Relaxed structures: MgCu2GeTe4

Hydrostatic pressure was applied to MgCu2GeTe4. The atoms and the lattice relaxed at each pressure.

MgCu2GeTe4 (I-42m), relaxed in optPBE-vdW (VASP):
{"group": "I-42m", "cell": {"a": 6.251, "c": 12.165}, "sites": [["Cu", "4d", 0, 0.5, 0.25], ["Ge", "2b", 0, 0, 0.5], ["Mg", "2a", 0, 0, 0], ["Te", "8i", 0.24, 0.24, 0.6359]]}

MgCu2GeTe4 (I-42m), relaxed in MS2 (VASP):
{"group": "I-42m", "cell": {"a": 6.121, "c": 11.856}, "sites": [["Cu", "4d", 0, 0.5, 0.25], ["Ge", "2b", 0, 0, 0.5], ["Mg", "2a", 0, 0, 0], ["Te", "8i", 0.2376, 0.2376, 0.6381]]}

MgCu2GeTe4 (I-42m), relaxed in vdW-DF-cx (SIESTA):
{"group": "I-42m", "cell": {"a": 6.236, "c": 12.009}, "sites": [["Cu", "4d", 0, 0.5, 0.25], ["Ge", "2b", 0, 0, 0.5], ["Mg", "2a", 0, 0, 0], ["Te", "8i", 0.2394, 0.2394, 0.6372]]}

MgCu2GeTe4 (I-42m), at 2 GPa, relaxed in r2SCAN (our DFT code):
{"group": "I-42m", "cell": {"a": 6.096, "c": 11.805}, "sites": [["Cu", "4d", 0, 0.5, 0.25], ["Ge", "2b", 0, 0, 0.5], ["Mg", "2a", 0, 0, 0], ["Te", "8i", 0.2384, 0.2384, 0.6362]]}

MgCu2GeTe4 (I-42m), at 2 GPa, relaxed in PBEsol (our DFT code):
{"group": "I-42m", "cell": {"a": 6.066, "c": 11.684}, "sites": [["Cu", "4d", 0, 0.5, 0.25], ["Ge", "2b", 0, 0, 0.5], ["Mg", "2a", 0, 0, 0], ["Te", "8i", 0.2387, 0.2387, 0.638]]}

MgCu2GeTe4 (I-42m), at 2 GPa, relaxed in LDA (VASP):
{"group": "I-42m", "cell": {"a": 6.017, "c": 11.614}, "sites": [["Cu", "4d", 0, 0.5, 0.25], ["Ge", "2b", 0, 0, 0.5], ["Mg", "2a", 0, 0, 0], ["Te", "8i", 0.2392, 0.2392, 0.6382]]}

MgCu2GeTe4 (I-42m), at 2 GPa, relaxed in optPBE-vdW (VASP):
{"group": "I-42m", "cell": {"a": 6.171, "c": 11.966}, "sites": [["Cu", "4d", 0, 0.5, 0.25], ["Ge", "2b", 0, 0, 0.5], ["Mg", "2a", 0, 0, 0], ["Te", "8i", 0.2404, 0.2404, 0.636]]}

MgCu2GeTe4 (I-42m), at 2 GPa, relaxed in MS2 (VASP):
{"group": "I-42m", "cell": {"a": 6.062, "c": 11.691}, "sites": [["Cu", "4d", 0, 0.5, 0.25], ["Ge", "2b", 0, 0, 0.5], ["Mg", "2a", 0, 0, 0], ["Te", "8i", 0.2382, 0.2382, 0.6382]]}

MgCu2GeTe4 (I-42m), at 2 GPa, relaxed in HISS (our DFT code):
{"group": "I-42m", "cell": {"a": 6.097, "c": 11.773}, "sites": [["Cu", "4d", 0, 0.5, 0.25], ["Ge", "2b", 0, 0, 0.5], ["Mg", "2a", 0, 0, 0], ["Te", "8i", 0.2358, 0.2358, 0.6337]]}

MgCu2GeTe4 (I-42m), at 2 GPa, relaxed in HSE06 (VASP):
{"group": "I-42m", "cell": {"a": 6.11, "c": 11.814}, "sites": [["Cu", "4d", 0, 0.5, 0.25], ["Ge", "2b", 0, 0, 0.5], ["Mg", "2a", 0, 0, 0], ["Te", "8i", 0.237, 0.237, 0.6344]]}

MgCu2GeTe4 (I-42m), at 2 GPa, relaxed in vdW-DF-cx (SIESTA):
{"group": "I-42m", "cell": {"a": 6.163, "c": 11.815}, "sites": [["Cu", "4d", 0, 0.5, 0.25], ["Ge", "2b", 0, 0, 0.5], ["Mg", "2a", 0, 0, 0], ["Te", "8i", 0.24, 0.24, 0.6374]]}

MgCu2GeTe4 (I-42m), at 4 GPa, relaxed in r2SCAN (our DFT code):
{"group": "I-42m", "cell": {"a": 6.036, "c": 11.668}, "sites": [["Cu", "4d", 0, 0.5, 0.25], ["Ge", "2b", 0, 0, 0.5], ["Mg", "2a", 0, 0, 0], ["Te", "8i", 0.239, 0.239, 0.6362]]}

MgCu2GeTe4 (I-42m), at 4 GPa, relaxed in PBEsol (our DFT code):
{"group": "I-42m", "cell": {"a": 6.01, "c": 11.545}, "sites": [["Cu", "4d", 0, 0.5, 0.25], ["Ge", "2b", 0, 0, 0.5], ["Mg", "2a", 0, 0, 0], ["Te", "8i", 0.2393, 0.2393, 0.6379]]}

MgCu2GeTe4 (I-42m), at 4 GPa, relaxed in LDA (VASP):
{"group": "I-42m", "cell": {"a": 5.963, "c": 11.486}, "sites": [["Cu", "4d", 0, 0.5, 0.25], ["Ge", "2b", 0, 0, 0.5], ["Mg", "2a", 0, 0, 0], ["Te", "8i", 0.2398, 0.2398, 0.6381]]}

MgCu2GeTe4 (I-42m), at 4 GPa, relaxed in optPBE-vdW (VASP):
{"group": "I-42m", "cell": {"a": 6.104, "c": 11.805}, "sites": [["Cu", "4d", 0, 0.5, 0.25], ["Ge", "2b", 0, 0, 0.5], ["Mg", "2a", 0, 0, 0], ["Te", "8i", 0.2409, 0.2409, 0.636]]}

MgCu2GeTe4 (I-42m), at 4 GPa, relaxed in MS2 (VASP):
{"group": "I-42m", "cell": {"a": 6.003, "c": 11.575}, "sites": [["Cu", "4d", 0, 0.5, 0.25], ["Ge", "2b", 0, 0, 0.5], ["Mg", "2a", 0, 0, 0], ["Te", "8i", 0.2388, 0.2388, 0.6382]]}

MgCu2GeTe4 (I-42m), at 4 GPa, relaxed in HISS (our DFT code):
{"group": "I-42m", "cell": {"a": 6.039, "c": 11.631}, "sites": [["Cu", "4d", 0, 0.5, 0.25], ["Ge", "2b", 0, 0, 0.5], ["Mg", "2a", 0, 0, 0], ["Te", "8i", 0.2366, 0.2366, 0.634]]}

MgCu2GeTe4 (I-42m), at 4 GPa, relaxed in HSE06 (VASP):
{"group": "I-42m", "cell": {"a": 6.046, "c": 11.672}, "sites": [["Cu", "4d", 0, 0.5, 0.25], ["Ge", "2b", 0, 0, 0.5], ["Mg", "2a", 0, 0, 0], ["Te", "8i", 0.2377, 0.2377, 0.6347]]}

MgCu2GeTe4 (I-42m), at 4 GPa, relaxed in vdW-DF-cx (SIESTA):
{"group": "I-42m", "cell": {"a": 6.108, "c": 11.645}, "sites": [["Cu", "4d", 0, 0.5, 0.25], ["Ge", "2b", 0, 0, 0.5], ["Mg", "2a", 0, 0, 0], ["Te", "8i", 0.2402, 0.2402, 0.6371]]}

MgCu2GeTe4 (I-42m), at 6 GPa, relaxed in r2SCAN (our DFT code):
{"group": "I-42m", "cell": {"a": 5.985, "c": 11.547}, "sites": [["Cu", "4d", 0, 0.5, 0.25], ["Ge", "2b", 0, 0, 0.5], ["Mg", "2a", 0, 0, 0], ["Te", "8i", 0.2395, 0.2395, 0.6362]]}

MgCu2GeTe4 (I-42m), at 6 GPa, relaxed in PBEsol (our DFT code):
{"group": "I-42m", "cell": {"a": 5.962, "c": 11.417}, "sites": [["Cu", "4d", 0, 0.5, 0.25], ["Ge", "2b", 0, 0, 0.5], ["Mg", "2a", 0, 0, 0], ["Te", "8i", 0.2398, 0.2398, 0.6378]]}

MgCu2GeTe4 (I-42m), at 6 GPa, relaxed in LDA (VASP):
{"group": "I-42m", "cell": {"a": 5.918, "c": 11.368}, "sites": [["Cu", "4d", 0, 0.5, 0.25], ["Ge", "2b", 0, 0, 0.5], ["Mg", "2a", 0, 0, 0], ["Te", "8i", 0.2403, 0.2403, 0.638]]}

MgCu2GeTe4 (I-42m), at 6 GPa, relaxed in optPBE-vdW (VASP):
{"group": "I-42m", "cell": {"a": 6.047, "c": 11.663}, "sites": [["Cu", "4d", 0, 0.5, 0.25], ["Ge", "2b", 0, 0, 0.5], ["Mg", "2a", 0, 0, 0], ["Te", "8i", 0.2413, 0.2413, 0.636]]}

MgCu2GeTe4 (I-42m), at 6 GPa, relaxed in MS2 (VASP):
{"group": "I-42m", "cell": {"a": 5.949, "c": 11.474}, "sites": [["Cu", "4d", 0, 0.5, 0.25], ["Ge", "2b", 0, 0, 0.5], ["Mg", "2a", 0, 0, 0], ["Te", "8i", 0.2393, 0.2393, 0.6381]]}

MgCu2GeTe4 (I-42m), at 6 GPa, relaxed in HISS (our DFT code):
{"group": "I-42m", "cell": {"a": 5.988, "c": 11.511}, "sites": [["Cu", "4d", 0, 0.5, 0.25], ["Ge", "2b", 0, 0, 0.5], ["Mg", "2a", 0, 0, 0], ["Te", "8i", 0.2373, 0.2373, 0.6342]]}

MgCu2GeTe4 (I-42m), at 6 GPa, relaxed in HSE06 (VASP):
{"group": "I-42m", "cell": {"a": 5.995, "c": 11.543}, "sites": [["Cu", "4d", 0, 0.5, 0.25], ["Ge", "2b", 0, 0, 0.5], ["Mg", "2a", 0, 0, 0], ["Te", "8i", 0.2384, 0.2384, 0.6349]]}

MgCu2GeTe4 (I-42m), at 6 GPa, relaxed in vdW-DF-cx (SIESTA):
{"group": "I-42m", "cell": {"a": 6.051, "c": 11.528}, "sites": [["Cu", "4d", 0, 0.5, 0.25], ["Ge", "2b", 0, 0, 0.5], ["Mg", "2a", 0, 0, 0], ["Te", "8i", 0.2409, 0.2409, 0.6372]]}

MgCu2GeTe4 (I-42m), at 8 GPa, relaxed in r2SCAN (our DFT code):
{"group": "I-42m", "cell": {"a": 5.94, "c": 11.433}, "sites": [["Cu", "4d", 0, 0.5, 0.25], ["Ge", "2b", 0, 0, 0.5], ["Mg", "2a", 0, 0, 0], ["Te", "8i", 0.2399, 0.2399, 0.6362]]}

MgCu2GeTe4 (I-42m), at 8 GPa, relaxed in PBEsol (our DFT code):
{"group": "I-42m", "cell": {"a": 5.921, "c": 11.297}, "sites": [["Cu", "4d", 0, 0.5, 0.25], ["Ge", "2b", 0, 0, 0.5], ["Mg", "2a", 0, 0, 0], ["Te", "8i", 0.2402, 0.2402, 0.6377]]}

MgCu2GeTe4 (I-42m), at 8 GPa, relaxed in LDA (VASP):
{"group": "I-42m", "cell": {"a": 5.879, "c": 11.255}, "sites": [["Cu", "4d", 0, 0.5, 0.25], ["Ge", "2b", 0, 0, 0.5], ["Mg", "2a", 0, 0, 0], ["Te", "8i", 0.2407, 0.2407, 0.6379]]}

MgCu2GeTe4 (I-42m), at 8 GPa, relaxed in optPBE-vdW (VASP):
{"group": "I-42m", "cell": {"a": 6.0, "c": 11.531}, "sites": [["Cu", "4d", 0, 0.5, 0.25], ["Ge", "2b", 0, 0, 0.5], ["Mg", "2a", 0, 0, 0], ["Te", "8i", 0.2417, 0.2417, 0.636]]}

MgCu2GeTe4 (I-42m), at 8 GPa, relaxed in MS2 (VASP):
{"group": "I-42m", "cell": {"a": 5.902, "c": 11.38}, "sites": [["Cu", "4d", 0, 0.5, 0.25], ["Ge", "2b", 0, 0, 0.5], ["Mg", "2a", 0, 0, 0], ["Te", "8i", 0.2398, 0.2398, 0.638]]}

MgCu2GeTe4 (I-42m), at 8 GPa, relaxed in HISS (our DFT code):
{"group": "I-42m", "cell": {"a": 5.943, "c": 11.399}, "sites": [["Cu", "4d", 0, 0.5, 0.25], ["Ge", "2b", 0, 0, 0.5], ["Mg", "2a", 0, 0, 0], ["Te", "8i", 0.2378, 0.2378, 0.6344]]}

MgCu2GeTe4 (I-42m), at 8 GPa, relaxed in HSE06 (VASP):
{"group": "I-42m", "cell": {"a": 5.95, "c": 11.427}, "sites": [["Cu", "4d", 0, 0.5, 0.25], ["Ge", "2b", 0, 0, 0.5], ["Mg", "2a", 0, 0, 0], ["Te", "8i", 0.2389, 0.2389, 0.635]]}

MgCu2GeTe4 (I-42m), at 8 GPa, relaxed in vdW-DF-cx (SIESTA):
{"group": "I-42m", "cell": {"a": 6.019, "c": 11.346}, "sites": [["Cu", "4d", 0, 0.5, 0.25], ["Ge", "2b", 0, 0, 0.5], ["Mg", "2a", 0, 0, 0], ["Te", "8i", 0.2412, 0.2412, 0.6373]]}
